Relaxed structures: Ba2CaAl2P4

The amount of Sr in Ba2CaAl2P4 was varied, by putting it in place of one Ba atom in cells of 54, 36 and 18 atoms. In each cell the atoms and the lattice relaxed.

Ba2CaAl2P4 (C2/m), relaxed in r2SCAN+D4:
{"group": "C2/m", "cell": {"a": 15.581, "b": 4.017, "c": 7.588, "beta": 109.72}, "sites": [["Al", "4i", 0.1711, 0.5, 0.9769], ["Ba", "4i", 0.1232, 0, 0.5423], ["Ca", "2a", 0, 0, 0], ["P", "4i", 0.0279, 0.5, 0.7535], ["P", "4i", 0.2108, 0, 0.174]]}

Sr substituting for Ba in Ba2CaAl2P4 (C2/m), 8.33% Sr, relaxed in HSE06:
54
Lattice="5.259 6.0236 7.1234 -5.259 6.0239 -7.1237 -10.3661 6.0236 7.1437" pbc="T T T"
Ca -5.252 6.024 -7.102
Sr -4.806 6.024 -3.227
P -6.715 8.009 -1.78
P -2.861 4.032 -1.261
P -2.86 8.015 -1.261
P -10.673 10.043 -1.219
Al -5.07 4.027 -0.167
Al -5.07 8.02 -0.167
Al -12.897 10.043 -0.135
Ca 0.001 4.017 0.002
Ca -7.808 6.024 0.006
Ca 0.001 8.031 0.001
Ca -7.805 10.032 0
Al -2.732 6.024 0.159
Al -2.726 10.04 0.161
Al -10.549 12.048 0.192
P -4.951 10.035 1.238
P -4.955 6.024 1.253
P -12.788 12.048 1.289
P -1.07 2.004 1.78
P -1.075 6.024 1.764
P -8.88 8.033 1.775
P -1.07 10.044 1.779
P -8.877 12.048 1.776
Ba -3.089 4.021 3.255
Ba -3.089 8.027 3.255
Ba -10.908 10.045 3.272
Ba -3.104 12.048 3.254
Ba -10.908 14.05 3.272
Ba 0.541 4.005 3.868
Ba -7.278 6.023 3.888
Ba 0.541 8.042 3.868
Ba -7.283 10.037 3.886
Ba -7.283 14.057 3.886
P -1.456 10.062 5.343
P -1.479 6.024 5.363
P -9.295 8.03 5.384
P -9.293 12.047 5.379
P -9.295 16.065 5.384
P 2.408 6.024 5.88
P -5.414 8.028 5.905
P -5.41 12.047 5.896
Al 0.183 6.024 6.959
Al -7.638 8.028 6.988
Al -7.632 12.047 6.978
Ca -2.546 8.039 7.124
Al 2.533 8.031 7.285
Al -5.287 10.04 7.305
Al -5.287 14.055 7.305
P 0.308 8.036 8.362
P -7.509 10.042 8.388
P -7.509 14.053 8.388
P -3.621 10.039 8.898
Ba -5.636 12.048 10.399

Sr substituting for Ba in Ba2CaAl2P4 (C2/m), 8.33% Sr, relaxed in PBEsol:
54
Lattice="5.2022 5.9902 7.0518 -5.2022 5.9908 -7.0524 -10.193 5.9901 7.0268" pbc="T T T"
Ca -5.199 5.991 -7.032
Sr -4.716 5.99 -3.199
P -6.644 7.963 -1.803
P -2.802 4.012 -1.284
P -2.802 7.969 -1.284
P -10.501 9.99 -1.263
Al -5.01 4.005 -0.173
Al -5.01 7.976 -0.174
Al -12.722 9.987 -0.161
Ca 0 3.996 0.002
Ca -7.692 5.99 -0.019
Ca 0 7.985 0.002
Ca -7.689 9.975 -0.024
Al -2.679 5.99 0.143
Al -2.674 9.984 0.142
Al -10.381 11.981 0.155
P -4.895 9.978 1.239
P -4.9 5.991 1.253
P -12.619 11.981 1.269
P -8.718 7.987 1.747
P -8.713 11.981 1.748
P -1.027 1.994 1.776
P -1.031 5.991 1.761
P -1.026 9.987 1.776
Ba -3.048 3.999 3.195
Ba -3.048 7.983 3.194
Ba -10.744 9.989 3.187
Ba -3.058 11.981 3.192
Ba -10.744 13.974 3.187
Ba 0.554 3.984 3.837
Ba -7.15 5.99 3.833
Ba 0.554 7.995 3.837
Ba -7.153 9.981 3.831
Ba -7.153 13.98 3.831
P -1.442 10.008 5.249
P -1.468 5.99 5.273
P -9.168 7.985 5.272
P -9.165 11.981 5.266
P -9.168 15.976 5.271
P 2.41 5.99 5.785
P -5.299 7.981 5.79
P -5.294 11.981 5.778
Al 0.188 5.99 6.883
Al -7.52 7.984 6.891
Al -7.513 11.981 6.879
Ca -2.487 7.996 7.028
Al 2.528 7.988 7.195
Al -5.177 9.984 7.195
Al -5.177 13.977 7.194
P 0.307 7.993 8.291
P -7.396 9.987 8.295
P -7.396 13.975 8.294
P -3.516 9.984 8.799
Ba -5.533 11.981 10.242

Sr substituting for Ba in Ba2CaAl2P4 (C2/m), 8.33% Sr, relaxed in r2SCAN:
54
Lattice="5.2652 6.0393 7.1449 -5.2652 6.0399 -7.1454 -10.374 6.0393 7.1621" pbc="T T T"
Ca -5.258 6.04 -7.123
Sr -4.807 6.039 -3.239
P -6.721 8.029 -1.779
P -2.86 4.043 -1.259
P -2.86 8.036 -1.259
P -10.68 10.071 -1.218
Al -5.073 4.038 -0.17
Al -5.073 8.041 -0.17
Al -12.906 10.068 -0.138
Ca 0.001 4.027 0.002
Ca -7.815 6.04 0.004
Ca 0.001 8.052 0.001
Ca -7.812 10.058 -0.002
Al -2.737 6.04 0.157
Al -2.731 10.067 0.162
Al -10.56 12.079 0.191
P -4.962 6.04 1.248
P -4.959 10.061 1.234
P -12.804 12.079 1.284
P -1.071 2.008 1.776
P -1.077 6.04 1.759
P -8.888 8.053 1.769
P -1.071 10.071 1.776
P -8.884 12.079 1.77
Ba -3.095 4.031 3.269
Ba -3.095 8.049 3.269
Ba -10.92 10.071 3.285
Ba -3.111 12.08 3.267
Ba -10.92 14.088 3.285
Ba 0.545 4.016 3.874
Ba -7.28 6.039 3.892
Ba 0.545 8.062 3.873
Ba -7.285 10.063 3.89
Ba -7.285 14.094 3.89
P -1.48 6.039 5.386
P -9.301 8.05 5.407
P -1.456 10.089 5.366
P -9.3 12.079 5.402
P -9.301 16.107 5.406
P 2.415 6.039 5.904
P -5.415 8.048 5.927
P -5.41 12.079 5.917
Al 0.187 6.039 6.978
Al -7.641 8.05 7.008
Al -7.635 12.079 6.996
Ca -2.547 8.06 7.144
Al 2.534 8.051 7.307
Al -5.293 10.066 7.325
Al -5.293 14.092 7.325
P 0.306 8.058 8.379
P -7.518 10.068 8.404
P -7.518 14.089 8.404
P -3.622 10.065 8.914
Ba -5.642 12.079 10.433

Sr substituting for Ba in Ba2CaAl2P4 (C2/m), 8.33% Sr, relaxed in r2SCAN+D4:
54
Lattice="5.2427 6.019 7.122 -5.2427 6.019 -7.122 -10.3212 6.019 7.1328" pbc="T T T"
Ca -5.236 6.019 -7.101
Sr -4.778 6.019 -3.236
P -6.693 8.002 -1.779
P -2.842 4.031 -1.263
P -2.842 8.007 -1.263
P -10.624 10.037 -1.224
Al -5.051 4.024 -0.171
Al -5.051 8.014 -0.171
Al -12.847 10.034 -0.14
Ca 0.001 4.014 0.002
Ca -7.777 6.019 0.001
Ca 0.001 8.024 0.002
Ca -7.774 10.024 -0.005
Al -2.721 6.019 0.155
Al -2.716 10.032 0.158
Al -10.508 12.038 0.187
P -4.943 6.019 1.248
P -4.939 10.026 1.236
P -12.748 12.038 1.284
P -1.062 2.002 1.772
P -1.069 6.019 1.756
P -8.841 8.026 1.762
P -1.062 10.036 1.772
P -8.837 12.038 1.763
Ba -3.084 4.017 3.26
Ba -3.084 8.021 3.26
Ba -10.87 10.036 3.272
Ba -3.099 12.038 3.257
Ba -10.87 14.039 3.272
Ba 0.549 4.004 3.858
Ba -7.238 6.019 3.873
Ba 0.549 8.034 3.858
Ba -7.243 10.029 3.871
Ba -7.243 14.047 3.871
P -1.45 10.055 5.343
P -1.474 6.019 5.364
P -9.257 8.023 5.381
P -9.256 12.038 5.376
P -9.257 16.053 5.381
P 2.411 6.019 5.877
P -5.382 8.02 5.898
P -5.377 12.038 5.888
Al 0.187 6.019 6.955
Al -7.604 8.023 6.982
Al -7.598 12.038 6.97
Ca -2.531 8.033 7.117
Al 2.527 8.025 7.28
Al -5.262 10.032 7.297
Al -5.262 14.044 7.297
P 0.303 8.031 8.358
P -7.483 10.035 8.379
P -7.483 14.041 8.379
P -3.598 10.031 8.884
Ba -5.615 12.038 10.397

Sr substituting for Ba in Ba2CaAl2P4 (C2/m), 12.5% Sr, relaxed in HSE06:
36
Lattice="-5.2454 2.0042 -7.1087 -7.8064 -6.0148 0.0199 -2.5614 8.0209 7.1306" pbc="T T T"
Ca -13.037 -4.007 -7.071
Al -7.966 0.014 -6.941
P -6.305 0.01 -5.331
Ba -8.344 -2.013 -3.848
Ba -8.342 2.005 -3.847
Ba -12.518 -0.014 -3.228
Sr -4.796 2.007 -3.218
P -6.712 0.024 -1.767
P -6.713 3.987 -1.764
P -14.548 2.002 -1.725
P -2.857 0.022 -1.257
P -10.663 -2.03 -1.238
P -10.669 2.008 -1.21
P -10.66 6.017 -1.201
Al -5.064 0.016 -0.158
Al -5.065 3.993 -0.156
Al -12.89 2.005 -0.123
Ca -7.796 -1.997 0.012
Ca -7.807 2.004 0.019
Ca -7.803 6.005 0.017
Al -10.545 -0.008 0.18
Al -2.715 2 0.173
Al -10.548 4.009 0.206
P -4.944 -1.995 1.25
P -4.943 2.004 1.265
P -12.78 4.009 1.303
P -4.954 6.007 1.251
P -8.882 -0.004 1.777
P -1.053 2 1.783
P -8.876 4.008 1.791
Ba -10.909 2.006 3.29
Ba -3.089 4.012 3.262
Ba -7.283 2.006 3.889
Ba -7.274 6.033 3.883
P -9.295 4.015 5.386
Al -7.637 4.012 6.988

Sr substituting for Ba in Ba2CaAl2P4 (C2/m), 12.5% Sr, relaxed in PBEsol:
36
Lattice="-5.1878 1.9919 -7.0393 -7.692 -5.9793 -0.0019 -2.5046 7.9741 7.0405" pbc="T T T"
Ca -12.87 -3.984 -7.026
Al -7.857 0.013 -6.888
P -6.202 0.009 -5.265
Ba -8.242 -2.001 -3.837
Ba -8.238 1.993 -3.834
Ba -12.333 -0.011 -3.212
Sr -4.706 1.996 -3.191
P -6.641 0.025 -1.787
P -14.366 1.991 -1.763
P -6.642 3.962 -1.784
P -10.49 -2.02 -1.281
P -2.799 0.025 -1.281
P -10.499 1.999 -1.253
P -10.489 5.978 -1.244
Al -5.003 0.015 -0.164
Al -5.005 3.971 -0.162
Al -12.716 1.992 -0.147
Ca -7.682 -1.983 -0.011
Ca -7.692 1.993 -0.004
Ca -7.689 5.967 -0.005
Al -10.379 -0.007 0.142
Al -2.661 1.988 0.159
Al -10.382 3.984 0.173
P -4.889 -1.982 1.254
P -4.887 1.993 1.267
P -12.614 3.985 1.286
P -4.899 5.969 1.255
P -8.723 -0.005 1.752
P -1.007 1.99 1.781
P -8.716 3.983 1.767
Ba -10.749 1.993 3.209
Ba -3.046 3.988 3.206
Ba -7.156 1.995 3.835
Ba -7.146 5.995 3.83
P -9.17 3.991 5.278
Al -7.521 3.99 6.895

Sr substituting for Ba in Ba2CaAl2P4 (C2/m), 12.5% Sr, relaxed in r2SCAN:
36
Lattice="-5.2521 2.0097 -7.1306 -7.8137 -6.0307 0.0181 -2.562 8.042 7.1503" pbc="T T T"
Ca -13.051 -4.017 -7.095
Al -7.977 0.014 -6.961
P -6.312 0.012 -5.356
Ba -8.356 -2.017 -3.855
Ba -8.356 2.011 -3.854
Ba -12.527 -0.013 -3.246
Sr -4.797 2.012 -3.231
P -6.718 0.025 -1.766
P -6.719 3.997 -1.763
P -14.561 2.008 -1.724
P -2.857 0.023 -1.256
P -10.67 -2.037 -1.238
P -10.677 2.015 -1.211
P -10.666 6.032 -1.201
Al -5.067 0.015 -0.162
Al -5.068 4.004 -0.16
Al -12.9 2.009 -0.127
Ca -7.803 -2.002 0.01
Ca -7.814 2.01 0.016
Ca -7.81 6.02 0.015
Al -10.558 -0.007 0.178
Al -2.719 2.005 0.173
Al -10.559 4.019 0.206
P -4.952 -1.999 1.247
P -4.962 6.02 1.247
P -4.95 2.01 1.26
P -12.796 4.02 1.297
P -8.891 -0.005 1.77
P -1.054 2.005 1.78
P -8.884 4.018 1.785
Ba -10.922 2.012 3.302
Ba -3.094 4.022 3.276
Ba -7.285 2.011 3.892
Ba -7.276 6.047 3.887
P -9.301 4.025 5.408
Al -7.64 4.024 7.007

Sr substituting for Ba in Ba2CaAl2P4 (C2/m), 12.5% Sr, relaxed in r2SCAN+D4:
36
Lattice="-5.2298 2.0027 -7.1078 -7.7759 -6.0106 0.0144 -2.5466 8.0156 7.1246" pbc="T T T"
Ca -12.992 -4.004 -7.077
Al -7.94 0.014 -6.942
P -6.28 0.012 -5.337
Ba -8.322 -2.011 -3.842
Ba -8.321 2.004 -3.841
Ba -12.463 -0.012 -3.242
Sr -4.768 2.006 -3.228
P -6.689 0.025 -1.766
P -6.69 3.983 -1.763
P -14.495 2.002 -1.727
P -2.839 0.025 -1.261
P -10.615 -2.032 -1.245
P -10.621 2.01 -1.218
P -10.611 6.01 -1.207
Al -5.044 0.015 -0.162
Al -5.047 3.992 -0.16
Al -12.84 2.002 -0.129
Ca -7.765 -1.995 0.006
Ca -7.776 2.003 0.012
Ca -7.772 6 0.012
Al -10.505 -0.007 0.171
Al -2.703 1.998 0.17
Al -10.506 4.005 0.201
P -4.933 -1.993 1.249
P -4.942 5.999 1.249
P -4.93 2.004 1.259
P -12.74 4.007 1.295
P -8.844 -0.006 1.763
P -1.045 1.999 1.776
P -8.837 4.005 1.778
Ba -10.872 2.004 3.288
Ba -3.082 4.008 3.267
Ba -7.244 2.005 3.873
Ba -7.234 6.027 3.868
P -9.257 4.011 5.383
Al -7.604 4.012 6.981

Sr substituting for Ba in Ba2CaAl2P4 (C2/m), 25% Sr, relaxed in HSE06:
18
Lattice="-7.7947 -2.0032 0.0217 0.0011 8.0083 0.0033 2.5584 -4.0067 -7.1041" pbc="T T T"
Ca -5.231 -2.007 -7.078
Al -0.152 -2.014 -6.926
Al -0.169 2.008 -6.937
P -2.379 -2.007 -5.838
P -2.399 2 -5.836
P 1.511 -2.02 -5.325
P 1.496 2.013 -5.337
Ba -0.535 0.001 -3.853
Ba -0.552 3.996 -3.845
Ba -4.697 -2.004 -3.239
Sr -4.794 2.003 -3.204
P -6.706 0.018 -1.758
P -6.705 3.985 -1.753
P -2.855 0.019 -1.255
P -2.851 3.986 -1.236
Al -5.063 0.008 -0.15
Al -5.062 3.995 -0.144
Ca -7.769 6.006 0.026

Sr substituting for Ba in Ba2CaAl2P4 (C2/m), 25% Sr, relaxed in PBEsol:
18
Lattice="-7.6793 -1.9915 -0.0035 0.0012 7.9614 0.0028 2.4977 -3.9828 -7.0117" pbc="T T T"
Ca -5.176 -1.994 -7.013
Al -0.18 1.997 -6.862
Al -0.162 -2.002 -6.849
P -2.383 -1.995 -5.744
P -2.406 1.989 -5.74
P 1.496 -2.008 -5.236
P 1.48 2.002 -5.249
Ba -0.55 0.001 -3.821
Ba -0.561 3.974 -3.81
Ba -4.629 -1.993 -3.203
Sr -4.703 1.992 -3.182
P -6.633 0.019 -1.782
P -6.633 3.96 -1.776
P -2.8 0.019 -1.278
P -2.798 3.962 -1.258
Al -5.003 0.008 -0.154
Al -5.003 3.972 -0.149
Ca -7.659 -1.991 -0.009

Sr substituting for Ba in Ba2CaAl2P4 (C2/m), 25% Sr, relaxed in r2SCAN:
18
Lattice="-7.7975 -2.0075 0.0198 0.0011 8.0256 0.003 2.5574 -4.0151 -7.1215" pbc="T T T"
Ca -5.235 -2.011 -7.098
Al -0.174 2.013 -6.954
Al -0.156 -2.019 -6.944
P -2.385 -2.011 -5.858
P -2.406 2.005 -5.856
P 1.496 2.019 -5.36
P 1.511 -2.025 -5.347
Ba -0.539 0.001 -3.856
Ba -0.558 4.005 -3.848
Ba -4.696 -2.008 -3.255
Sr -4.793 2.007 -3.218
P -6.707 0.019 -1.756
P -6.707 3.992 -1.751
P -2.853 0.019 -1.255
P -2.85 3.994 -1.235
Al -5.062 0.008 -0.151
Al -5.061 4.004 -0.146
Ca -7.772 6.019 0.022

Sr substituting for Ba in Ba2CaAl2P4 (C2/m), 25% Sr, relaxed in r2SCAN+D4:
18
Lattice="-7.7596 -2.0011 0.0142 0.0011 8.0004 0.003 2.54 -4.0025 -7.094" pbc="T T T"
Ca -5.214 -2.004 -7.076
Al -0.159 -2.012 -6.92
Al -0.177 2.007 -6.931
P -2.382 -2.004 -5.832
P -2.405 1.998 -5.828
P 1.504 -2.02 -5.324
P 1.488 2.013 -5.336
Ba -0.543 0.001 -3.84
Ba -0.561 3.993 -3.831
Ba -4.671 -2.002 -3.249
Sr -4.763 2.001 -3.217
P -6.679 0.019 -1.758
P -6.678 3.979 -1.753
P -2.837 0.02 -1.259
P -2.834 3.982 -1.239
Al -5.041 0.008 -0.152
Al -5.04 3.991 -0.146
Ca -7.735 6 0.014
